Crystal record: GeAs2O7 (P-1)

This crystal was built from GeP2O7 (P-1) by replacing P by As.

Structure relaxed by PBEsol in the program GPAW. Also run on that structure: the hybrid HSE06 (VASP). Relaxed separately: the machine-learned potential SevenNet-l3i5+D3(BJ).

Computing times, on virtual CPUs of a shared server
Method | k-points | One run
PBEsol (GPAW) | 5×3×3 | 3.4 min on 6 CPUs
SCAN (VASP) | 5×3×3 | not given
HSE06 (VASP) | 3×2×2 | not given
SevenNet-l3i5+D3(BJ) | n/a | 1.6 s on 1 CPU
One run is the wall time to compute the 20-atom cell from scratch, at fixed geometry with those k-points, plus any analysis of its bands, orbitals and charges, which differs between methods.

Property | Method and value
Band gap (eV) | PBEsol gives 2.52, HSE06 gives 4.37
Formation energy (eV/atom) | PBEsol gives −1.297, SevenNet-l3i5+D3(BJ) gives −1.280
Volume per atom (Å³) | PBEsol gives 13.20, SevenNet-l3i5+D3(BJ) gives 13.23
Bulk modulus (GPa) | SevenNet-l3i5+D3(BJ) gives 62
Harmonic-mean electron mass (m_e) | PBEsol gives 0.447

In PBEsol the gap is indirect; the valence edge is mainly O p; the conduction edge is mainly O p, O s and As s.

At 0 K, SevenNet-l3i5+D3(BJ) finds no imaginary vibration in a supercell of 40 atoms.

The crystal is triclinic (P-1). Its primitive cell in POSCAR format:
GeAs2O7
1.0
0.2226 -4.8496 0.0445
0.1494 1.7943 6.806
-7.975 -0.0178 0.0577
O As Ge
14 4 2
Direct
0.1744 0.9486 0.2032
0.8256 0.0514 0.7968
0.1927 0.2868 0.4387
0.8073 0.7132 0.5613
0.6958 0.0392 0.3815
0.3042 0.9608 0.6185
0.289 0.5623 0.6804
0.711 0.4377 0.3196
0.6509 0.3402 0.6489
0.3491 0.6598 0.3511
0.0612 0.7672 0.9014
0.9388 0.2328 0.0986
0.3523 0.1641 0.933
0.6477 0.8359 0.067
0.9001 0.265 0.308
0.0999 0.735 0.692
0.4724 0.8661 0.241
0.5276 0.1339 0.759
0.5 0.5 0.5
0 0 0